Relaxed structures: Ba2FeTaO6

One point defect at a time was put into Ba2FeTaO6: O vacancy (next to 1 Fe and 1 Ta); Ba interstitial. The perfect cell has 30 atoms. Its lattice was held, and the atoms relaxed.

A neutral Ba interstitial in Ba2FeTaO6 (P4/mmm), 30-atom cell, spin-polarized, not the ground state, relaxed in r2SCAN:
{"group": "Cmm2", "cell": {"a": 5.689, "b": 17.067, "c": 8.323}, "sites": [["Ba", "2b", 0, 0.5, 0.0991], ["Ba", "2b", 0, 0.5, 0.4095], ["Ba", "2b", 0, 0.5, 0.7616], ["Ba", "4e", 0, 0.1625, 0.2301], ["Ba", "4e", 0, 0.1687, 0.7751], ["Fe", "2a", 0, 0, 0.9837], ["Fe", "4e", 0, 0.3273, 0.9958], ["O", "2a", 0, 0, 0.2879], ["O", "2a", 0, 0, 0.7502], ["O", "4c", 0.25, 0.25, 0.0201], ["O", "4c", 0.25, 0.25, 0.4885], ["O", "4e", 0, 0.3243, 0.7426], ["O", "4e", 0, 0.3502, 0.2809], ["O", "8f", 0.2358, 0.09, 0.5367], ["O", "8f", 0.2399, 0.0891, 0.9797], ["Ta", "2a", 0, 0, 0.5245], ["Ta", "4e", 0, 0.3274, 0.5104]]}

A neutral Ba interstitial in Ba2FeTaO6 (P4/mmm), 30-atom cell, spin-polarized, not the ground state, relaxed in PBEsol:
{"group": "Cmm2", "cell": {"a": 5.625, "b": 16.876, "c": 8.281}, "sites": [["Ba", "2b", 0, 0.5, 0.0984], ["Ba", "2b", 0, 0.5, 0.4085], ["Ba", "2b", 0, 0.5, 0.7612], ["Ba", "4e", 0, 0.1624, 0.2291], ["Ba", "4e", 0, 0.1692, 0.7758], ["Fe", "2a", 0, 0, 0.9841], ["Fe", "4e", 0, 0.3274, 0.9978], ["O", "2a", 0, 0, 0.287], ["O", "2a", 0, 0, 0.7535], ["O", "4c", 0.25, 0.25, 0.0183], ["O", "4c", 0.25, 0.25, 0.4846], ["O", "4e", 0, 0.3243, 0.7434], ["O", "4e", 0, 0.3522, 0.2791], ["O", "8f", 0.235, 0.0901, 0.5384], ["O", "8f", 0.239, 0.0902, 0.98], ["Ta", "2a", 0, 0, 0.5253], ["Ta", "4e", 0, 0.3278, 0.5104]]}
